Relaxed structures: In2Al2BAs5

One point defect at a time was put into In2Al2BAs5: In vacancy (site 1 of 2); In vacancy (site 2 of 2). The perfect cell has 40 atoms. Its lattice was held, and the atoms relaxed.

In2Al2BAs5 (R3m), relaxed in r2SCAN+D3(BJ)-ATM:
{"group": "R3m", "cell": {"a": 4.007, "c": 49.717}, "sites": [["Al", "3a", 0, 0, 0.1565], ["Al", "3a", 0, 0, 0.9431], ["As", "3a", 0, 0, 0.2058], ["As", "3a", 0, 0, 0.3992], ["As", "3a", 0, 0, 0.5934], ["As", "3a", 0, 0, 0.807], ["As", "3a", 0, 0, 0.992], ["B", "3a", 0, 0, 0.5516], ["In", "3a", 0, 0, 0.347], ["In", "3a", 0, 0, 0.7544]]}

In2Al2BAs5 (R3m), relaxed in HSE06:
{"group": "R3m", "cell": {"a": 4.02, "c": 49.834}, "sites": [["Al", "3a", 0, 0, 0.1562], ["Al", "3a", 0, 0, 0.9435], ["As", "3a", 0, 0, 0.2057], ["As", "3a", 0, 0, 0.3993], ["As", "3a", 0, 0, 0.5935], ["As", "3a", 0, 0, 0.8066], ["As", "3a", 0, 0, 0.9923], ["B", "3a", 0, 0, 0.5521], ["In", "3a", 0, 0, 0.347], ["In", "3a", 0, 0, 0.7539]]}

A neutral In vacancy (site 1 of 2) in In2Al2BAs5 (R3m), 40-atom cell, spin-polarized, relaxed in r2SCAN:
{"group": "R3m", "cell": {"a": 8.047, "c": 49.867}, "sites": [["Al", "3a", 0, 0, 0.156], ["Al", "3a", 0, 0, 0.9432], ["Al", "9b", 0.0009, 0.5004, 0.1566], ["Al", "9b", 0.0033, 0.5016, 0.9453], ["As", "3a", 0, 0, 0.2056], ["As", "3a", 0, 0, 0.3921], ["As", "3a", 0, 0, 0.5953], ["As", "3a", 0, 0, 0.8069], ["As", "3a", 0, 0, 0.9922], ["As", "9b", 0.0002, 0.5001, 0.2062], ["As", "9b", 0.0564, 0.5282, 0.9942], ["As", "9b", 0.167, 0.3341, 0.1399], ["As", "9b", 0.1674, 0.3349, 0.9271], ["As", "9b", 0.1686, 0.3372, 0.7316], ["B", "3a", 0, 0, 0.5534], ["B", "9b", 0.167, 0.3339, 0.8856], ["In", "3a", 0, 0, 0.7539], ["In", "9b", 0.0139, 0.5069, 0.3445], ["In", "9b", 0.1766, 0.3533, 0.087]]}

A neutral In vacancy (site 1 of 2) in In2Al2BAs5 (R3m), 40-atom cell, spin-polarized, relaxed in PBEsol:
{"group": "R3m", "cell": {"a": 8.013, "c": 49.802}, "sites": [["Al", "3a", 0, 0, 0.1558], ["Al", "3a", 0, 0, 0.943], ["Al", "9b", 0.0014, 0.5007, 0.1569], ["Al", "9b", 0.0046, 0.5023, 0.9458], ["As", "3a", 0, 0, 0.2057], ["As", "3a", 0, 0, 0.3905], ["As", "3a", 0, 0, 0.5957], ["As", "3a", 0, 0, 0.807], ["As", "3a", 0, 0, 0.9922], ["As", "9b", 0.0009, 0.5004, 0.2066], ["As", "9b", 0.0687, 0.5343, 0.9948], ["As", "9b", 0.1673, 0.3347, 0.1395], ["As", "9b", 0.1679, 0.3358, 0.9269], ["As", "9b", 0.1685, 0.337, 0.7314], ["B", "3a", 0, 0, 0.5537], ["B", "9b", 0.1673, 0.3346, 0.8855], ["In", "3a", 0, 0, 0.7541], ["In", "9b", 0.0174, 0.5087, 0.3444], ["In", "9b", 0.1781, 0.3562, 0.0867]]}

A neutral In vacancy (site 1 of 2) in In2Al2BAs5 (R3m), 40-atom cell, spin-polarized, relaxed in r2SCAN+D3(BJ)-ATM:
{"group": "R3m", "cell": {"a": 8.014, "c": 49.717}, "sites": [["Al", "3a", 0, 0, 0.3441], ["Al", "3a", 0, 0, 0.5568], ["Al", "9b", 0.1672, 0.3344, 0.6766], ["Al", "9b", 0.1685, 0.3369, 0.8879], ["As", "3a", 0, 0, 0.1083], ["As", "3a", 0, 0, 0.2945], ["As", "3a", 0, 0, 0.5078], ["As", "3a", 0, 0, 0.693], ["As", "3a", 0, 0, 0.9046], ["As", "9b", 0.0009, 0.5005, 0.6935], ["As", "9b", 0.0017, 0.5009, 0.9063], ["As", "9b", 0.0038, 0.5019, 0.1018], ["As", "9b", 0.1669, 0.3338, 0.6271], ["As", "9b", 0.1963, 0.3927, 0.839], ["B", "3a", 0, 0, 0.9465], ["B", "9b", 0.0008, 0.5004, 0.9478], ["In", "3a", 0, 0, 0.746], ["In", "9b", 0.0207, 0.5104, 0.7464], ["In", "9b", 0.174, 0.348, 0.4888]]}

A neutral In vacancy (site 1 of 2) in In2Al2BAs5 (R3m), 40-atom cell, spin-polarized, relaxed in HSE06:
{"group": "R3m", "cell": {"a": 8.04, "c": 49.834}, "sites": [["Al", "3a", 0, 0, 0.344], ["Al", "3a", 0, 0, 0.557], ["Al", "9b", 0.1671, 0.3343, 0.6766], ["Al", "9b", 0.1685, 0.337, 0.8881], ["As", "3a", 0, 0, 0.1079], ["As", "3a", 0, 0, 0.2943], ["As", "3a", 0, 0, 0.5079], ["As", "3a", 0, 0, 0.6931], ["As", "3a", 0, 0, 0.9047], ["As", "9b", 0.0008, 0.5004, 0.6935], ["As", "9b", 0.0017, 0.5008, 0.9064], ["As", "9b", 0.0044, 0.5022, 0.1017], ["As", "9b", 0.1669, 0.3338, 0.627], ["As", "9b", 0.1964, 0.3927, 0.8392], ["B", "3a", 0, 0, 0.9466], ["B", "9b", 0.0007, 0.5004, 0.9478], ["In", "3a", 0, 0, 0.7462], ["In", "9b", 0.0199, 0.51, 0.7462], ["In", "9b", 0.1732, 0.3463, 0.4887]]}

A neutral In vacancy (site 2 of 2) in In2Al2BAs5 (R3m), 40-atom cell, relaxed in r2SCAN:
{"group": "R3m", "cell": {"a": 8.047, "c": 49.867}, "sites": [["Al", "3a", 0, 0, 0.1554], ["Al", "3a", 0, 0, 0.9445], ["Al", "9b", 0.167, 0.3341, 0.2766], ["Al", "9b", 0.1697, 0.3394, 0.4879], ["As", "3a", 0, 0, 0.2052], ["As", "3a", 0, 0, 0.3989], ["As", "3a", 0, 0, 0.5928], ["As", "3a", 0, 0, 0.8046], ["As", "3a", 0, 0, 0.9942], ["As", "9b", 0.0015, 0.5007, 0.5934], ["As", "9b", 0.0616, 0.5308, 0.4023], ["As", "9b", 0.1669, 0.3337, 0.1392], ["As", "9b", 0.1679, 0.3358, 0.5381], ["As", "9b", 0.1696, 0.3393, 0.3256], ["B", "3a", 0, 0, 0.5512], ["B", "9b", 0.0031, 0.5016, 0.5515], ["In", "3a", 0, 0, 0.3465], ["In", "9b", 0.0019, 0.501, 0.3504], ["In", "9b", 0.0124, 0.5062, 0.7524]]}

A neutral In vacancy (site 2 of 2) in In2Al2BAs5 (R3m), 40-atom cell, relaxed in PBEsol:
{"group": "R3m", "cell": {"a": 8.013, "c": 49.802}, "sites": [["Al", "3a", 0, 0, 0.1554], ["Al", "3a", 0, 0, 0.9449], ["Al", "9b", 0.1672, 0.3344, 0.2765], ["Al", "9b", 0.1717, 0.3434, 0.4876], ["As", "3a", 0, 0, 0.2055], ["As", "3a", 0, 0, 0.3989], ["As", "3a", 0, 0, 0.5922], ["As", "3a", 0, 0, 0.802], ["As", "3a", 0, 0, 0.995], ["As", "9b", 0.0021, 0.501, 0.5932], ["As", "9b", 0.0722, 0.5361, 0.4031], ["As", "9b", 0.1672, 0.3343, 0.1392], ["As", "9b", 0.1683, 0.3366, 0.5381], ["As", "9b", 0.1705, 0.341, 0.3257], ["B", "3a", 0, 0, 0.5506], ["B", "9b", 0.0035, 0.5018, 0.5513], ["In", "3a", 0, 0, 0.3464], ["In", "9b", 0.003, 0.5015, 0.3512], ["In", "9b", 0.0153, 0.5076, 0.7524]]}

A neutral In vacancy (site 2 of 2) in In2Al2BAs5 (R3m), 40-atom cell, relaxed in r2SCAN+D3(BJ)-ATM:
{"group": "R3m", "cell": {"a": 8.014, "c": 49.717}, "sites": [["Al", "3a", 0, 0, 0.0554], ["Al", "3a", 0, 0, 0.8446], ["Al", "9b", 0.0008, 0.5004, 0.0568], ["Al", "9b", 0.007, 0.5035, 0.8455], ["As", "3a", 0, 0, 0.0056], ["As", "3a", 0, 0, 0.196], ["As", "3a", 0, 0, 0.4073], ["As", "3a", 0, 0, 0.6011], ["As", "3a", 0, 0, 0.7948], ["As", "9b", 0.0005, 0.5003, 0.1941], ["As", "9b", 0.0028, 0.5014, 0.7953], ["As", "9b", 0.0063, 0.5032, 0.0078], ["As", "9b", 0.1675, 0.335, 0.7399], ["As", "9b", 0.1987, 0.3975, 0.9308], ["B", "3a", 0, 0, 0.449], ["B", "9b", 0.1683, 0.3365, 0.7819], ["In", "3a", 0, 0, 0.6535], ["In", "9b", 0.1678, 0.3356, 0.9827], ["In", "9b", 0.1732, 0.3464, 0.5808]]}

A neutral In vacancy (site 2 of 2) in In2Al2BAs5 (R3m), 40-atom cell, relaxed in HSE06:
{"group": "R3m", "cell": {"a": 8.04, "c": 49.834}, "sites": [["Al", "3a", 0, 0, 0.0552], ["Al", "3a", 0, 0, 0.8445], ["Al", "9b", 0.0008, 0.5004, 0.0569], ["Al", "9b", 0.0096, 0.5048, 0.8454], ["As", "3a", 0, 0, 0.0053], ["As", "3a", 0, 0, 0.1967], ["As", "3a", 0, 0, 0.4074], ["As", "3a", 0, 0, 0.6014], ["As", "3a", 0, 0, 0.7945], ["As", "9b", 0.001, 0.5005, 0.1938], ["As", "9b", 0.0021, 0.501, 0.795], ["As", "9b", 0.0059, 0.503, 0.0078], ["As", "9b", 0.1676, 0.3351, 0.7399], ["As", "9b", 0.1997, 0.3993, 0.9311], ["B", "3a", 0, 0, 0.4491], ["B", "9b", 0.168, 0.3361, 0.7818], ["In", "3a", 0, 0, 0.654], ["In", "9b", 0.1684, 0.3369, 0.9832], ["In", "9b", 0.1719, 0.3438, 0.5805]]}
